Relaxed structures: InAlN2

Biaxial strain was applied to InAlN2 in the (0001) plane. Positive strain is tensile. Indices refer to the conventional cell of the ordered crystal (P3m1). The atoms and the rest of the lattice relaxed, so that the only stress is the imposed one.

InAlN2 (P3m1), relaxed in PBE (VASP):
{"group": "P3m1", "cell": {"a": 3.347, "c": 16.411}, "sites": [["Al", "1a", 0, 0, 0.6865], ["Al", "1a", 0, 0, 0.9832], ["Al", "1b", "1/3", "2/3", 0.8349], ["In", "1a", 0, 0, 0.334], ["In", "1b", "1/3", "2/3", 0.1496], ["In", "1b", "1/3", "2/3", 0.5188], ["N", "1a", 0, 0, 0.098], ["N", "1a", 0, 0, 0.4665], ["N", "1a", 0, 0, 0.8019], ["N", "1b", "1/3", "2/3", 0.282], ["N", "1b", "1/3", "2/3", 0.6541], ["N", "1b", "1/3", "2/3", 0.9502]]}

InAlN2 (P3m1), -1% biaxial strain in the (0001) plane, relaxed in PBE (VASP):
{"group": "P3m1", "cell": {"a": 3.314, "c": 16.514}, "sites": [["Al", "1a", 0, 0, 0.6867], ["Al", "1a", 0, 0, 0.9836], ["Al", "1b", "1/3", "2/3", 0.8353], ["In", "1a", 0, 0, 0.3348], ["In", "1b", "1/3", "2/3", 0.1503], ["In", "1b", "1/3", "2/3", 0.5196], ["N", "1a", 0, 0, 0.0974], ["N", "1a", 0, 0, 0.466], ["N", "1a", 0, 0, 0.8014], ["N", "1b", "1/3", "2/3", 0.2815], ["N", "1b", "1/3", "2/3", 0.6537], ["N", "1b", "1/3", "2/3", 0.9498]]}

InAlN2 (P3m1), -2% biaxial strain in the (0001) plane, relaxed in PBE (VASP):
{"group": "P3m1", "cell": {"a": 3.28, "c": 16.614}, "sites": [["Al", "1a", 0, 0, 0.687], ["Al", "1a", 0, 0, 0.9839], ["Al", "1b", "1/3", "2/3", 0.8356], ["In", "1a", 0, 0, 0.3355], ["In", "1b", "1/3", "2/3", 0.151], ["In", "1b", "1/3", "2/3", 0.5203], ["N", "1a", 0, 0, 0.0968], ["N", "1a", 0, 0, 0.4655], ["N", "1a", 0, 0, 0.8009], ["N", "1b", "1/3", "2/3", 0.2809], ["N", "1b", "1/3", "2/3", 0.6533], ["N", "1b", "1/3", "2/3", 0.9493]]}

InAlN2 (P3m1), -3% biaxial strain in the (0001) plane, relaxed in PBE (VASP):
{"group": "P3m1", "cell": {"a": 3.247, "c": 16.714}, "sites": [["Al", "1a", 0, 0, 0.6873], ["Al", "1a", 0, 0, 0.984], ["Al", "1b", "1/3", "2/3", 0.8358], ["In", "1a", 0, 0, 0.3363], ["In", "1b", "1/3", "2/3", 0.1517], ["In", "1b", "1/3", "2/3", 0.5211], ["N", "1a", 0, 0, 0.0961], ["N", "1a", 0, 0, 0.465], ["N", "1a", 0, 0, 0.8005], ["N", "1b", "1/3", "2/3", 0.2803], ["N", "1b", "1/3", "2/3", 0.653], ["N", "1b", "1/3", "2/3", 0.9489]]}

InAlN2 (P3m1), -3% biaxial strain in the (0001) plane, other dimensions held, relaxed in PBE (VASP):
{"group": "P3m1", "cell": {"a": 3.247, "c": 16.411}, "sites": [["Al", "1a", 0, 0, 0.6869], ["Al", "1a", 0, 0, 0.9834], ["Al", "1b", "1/3", "2/3", 0.8353], ["In", "1a", 0, 0, 0.3358], ["In", "1b", "1/3", "2/3", 0.1511], ["In", "1b", "1/3", "2/3", 0.5209], ["N", "1a", 0, 0, 0.0964], ["N", "1a", 0, 0, 0.4656], ["N", "1a", 0, 0, 0.801], ["N", "1b", "1/3", "2/3", 0.2808], ["N", "1b", "1/3", "2/3", 0.6536], ["N", "1b", "1/3", "2/3", 0.9493]]}
